Orthorhombic Cr2Ni6P3 from first principles

The starting structure is that of Mo2Ni6P3 (Pmmn), with Mo replaced by Cr.

VASP relaxed the atoms and the lattice in PBE, with PBE PAW potentials (P, Cr_pv, Ni_pv), a 520 eV cutoff, Gaussian smearing of 0.1 eV and 8×2×5 k-points along the computed cell's own vectors. The spins are collinear and spin–orbit coupling is left out, so no moment has an orbital part. An atom's moment is the part within a sphere round it, so the atoms' moments needn't add up to the cell's. In a test, such moments on V to Ni lay typically 0.2 to 0.4 μB from measured ordered moments. In a test, a search of spin orders like the one below ended with antiparallel spins for three in four known antiferromagnets, and with parallel ones for seven in eight ferromagnets.

Computing times, on virtual CPUs of a shared Intel Xeon server
Method | k-points | Work | Runs | Total CPU time
PBE (VASP) | 8×2×5 | 1 cell of 22 atoms, relaxed | 4 | 3.9 h
A total includes any relaxation, mostly from another method's geometry, and further runs for band edges, spin states, other properties or references, whose cells and meshes can differ.

The PBE formation energy is against the pure elements, each relaxed by the same method, and has no fitted corrections. In a test on known compounds, such values lay typically 0.05 eV per atom from measured enthalpies, and over 0.18 in one case of ten. It doesn't show whether the crystal is stable against other compounds.

The crystal is orthorhombic, Pmmn (No. 59, origin choice 1), with a = 3.504 Å, b = 12.579 Å, c = 5.619 Å. These and the sites are of the conventional cell, and the computed one has 22 atoms.

Element | Site | Position | Spin moment in PBE (μB)
P | 4e | 0, 0.3571, 0.8295 | −0.06
P | 2a | 0, 0, 0.6790 | −0.04
Cr | 4e | 0, 0.1681, 0.8876 | 1.80
Ni | 4e | 0, 0.4006, 0.4472 | 0.02
Ni | 2b | 0, 1/2, 0.0588 | 0.04
Ni | 4e | 0, 0.2117, 0.3574 | 0.16
Ni | 2a | 0, 0, 0.2733 | −0.01

Net spin moment of the 22-atom cell: PBE gives 7.69 μB
Formation energy: PBE gives −0.429 eV/atom
Volume: PBE gives 11.26 Å³ per atom

In PBE the state given has parallel spins, and no gap or one of under 0.1 eV. Its spins started with sizes of 3 μB on Cr and 1.5 μB on Ni. The crystal was first relaxed from a start with parallel spins, and two other patterns of signs were then tried at that geometry. The first state is the one given. The nearest other had antiparallel spins that cancel, and lay within 1 meV per atom of Cr of it, above or below. So small a difference leaves the true order open. The relaxation kept the symmetry of the atoms and their starting spins. Any distortions of under 0.02 Å were then averaged out.